Crystal record: Ti3CrCN3 (Cm)

The starting structure is that of TiN (Fm-3m), with 1/4 of the N replaced by C and 1/4 of the Ti replaced by Cr in one ordered arrangement.

The geometry is from PBEsol (420 eV cutoff) under symmetry constraints. Values from the machine-learned potential PET-OMat-S follow a separate relaxation.

Computing times, on virtual CPUs of a shared Intel Xeon (Granite Rapids) server
Method | k-points | One run
PBEsol | 13×13×8 | 65 s on 16 CPUs
r2SCAN | 13×13×8 | 2 min on 8 CPUs
PET-OMat-S | n/a | under 1 s on 1 CPU
One run is the wall time to compute the 8-atom cell from scratch, at fixed geometry with those k-points, plus any analysis of its bands, orbitals and charges, which differs between methods.

The formation energy's elemental references include diamond-cubic C. The density of states is a broadened average over interpolated bands, and can be 20% or more from the value at the Fermi level itself. Bulk Ti3CrCN3 was computed with parallel spins. At its relaxed geometry under PBEsol, the lower of two antiparallel starts ends about 50 meV per magnetic atom higher, and no other order was tried.

data_Ti3CrCN3
_symmetry_space_group_name_H-M 'Cm'
_symmetry_Int_Tables_number 8
_cell_length_a 9.773
_cell_length_b 2.981
_cell_length_c 5.116
_cell_angle_alpha 90
_cell_angle_beta 100.06
_cell_angle_gamma 90
loop_
_atom_site_label
_atom_site_fract_x
_atom_site_fract_y
_atom_site_fract_z
C1 0.6247 0 0.8735
N1 0.8781 0 0.6204
N2 0.3745 0 0.1293
N3 0.1223 0 0.3775
Ti1 0.9995 0 0.9998
Ti2 0.7512 0 0.2466
Ti3 0.2451 0 0.7427
Cr1 0.5045 0 0.5102

At 0 K, PET-OMat-S finds no imaginary vibration in a supercell of 64 atoms.

Property | Method and value
Formation energy (eV/atom) | PBEsol gives −1.367, PET-OMat-S gives −1.249
Spin moment per atom (μB) | PBEsol gives 0.19
Volume per atom (Å³) | PBEsol gives 9.17, PET-OMat-S gives 9.52
Bulk modulus (GPa) | PET-OMat-S gives 255
Density of states at E_F (states/eV per atom) | PBEsol gives 0.27

It has no band gap in PBEsol, and the states at the Fermi level are mainly Ti d and Cr d. The hybrid HSEsol in a DFT program has no result, as its electronic state failed the program's own checks.